Crystal record: AgSnBr3 (P1)

This crystal was modelled from AgSnCl3 (P1) by replacing Cl by Br.

Method
The geometry is from PBEsol (our DFT code, 420 eV cutoff). Single-point runs followed with the hybrid HSE06 (VASP), TASK (GPAW) and the hybrid ωB97X (VASP).

Computing times, on virtual CPUs of a shared AMD EPYC server
Method | k-points | One run
PBEsol (our DFT code) | 6×5×4 | 45 s on 1 CPU
TASK (GPAW) | 6×5×4 | not given
ωB97X (VASP) | 4×3×2 | not given
HSE06 (VASP) | 4×3×2 | not given
One run is the wall time to compute the 5-atom cell from scratch, at fixed geometry with those k-points, plus any analysis of its bands, orbitals and charges, which differs between methods.

The ωB97X k-mesh misses a band edge, which was reached by a step of 0.17 eV along the PBEsol bands. The formation energy's elemental references include the Br2 molecule. TASK is a meta-GGA for band gaps, whose exchange depends strongly on the kinetic energy density, with LDA correlation. ωB97X is a long-range-corrected hybrid that was fitted to molecules, and leaves out a solid's screening. ωB97X typically makes a semiconductor's gap 4.2 eV too wide.

Structure
The crystal is triclinic (P1). Its primitive cell in fractional coordinates:
a, b, c = 4.317, 6.015, 6.939 Å; α, β, γ = 71.46°, 84.33°, 91.7°
Br 0.0056 0.5091 0.0344
Br 0.431 0.958 0.2534
Br 0.8926 0.1551 0.6323
Ag 0.9759 0.9738 0.0179
Sn 0.422 0.378 0.344

Ag has 5 Br at 2.61 to 3.26 Å; Sn has 6 Br at 2.79 to 3.34 Å.

Properties
Property | Method and value
Band gap (eV) | PBEsol gives 2.21, HSE06 gives 3.14, TASK gives 3.35, ωB97X gives 7.43
Formation energy (eV/atom) | PBEsol gives −0.673
Volume per atom (Å³) | PBEsol gives 33.93
Harmonic-mean electron mass (m_e) | TASK gives 0.531
Harmonic-mean hole mass (m_e) | PBEsol gives 0.82, TASK gives 0.95
Mean electronic permittivity | PBEsol gives 4.95
Highest TO phonon at Γ (cm⁻¹) | PBEsol gives 159

In PBEsol the gap is indirect; the valence edge is mainly Br p; the conduction edge is mainly Sn p. Local-orbital WC in the program SIESTA has no result, as its relaxation didn't settle in 14 steps. r2SCAN in our DFT code has no result, as it relaxes the parent to another structure.

Stability
At 0 K, PBEsol finds almost no stiffness against one strain.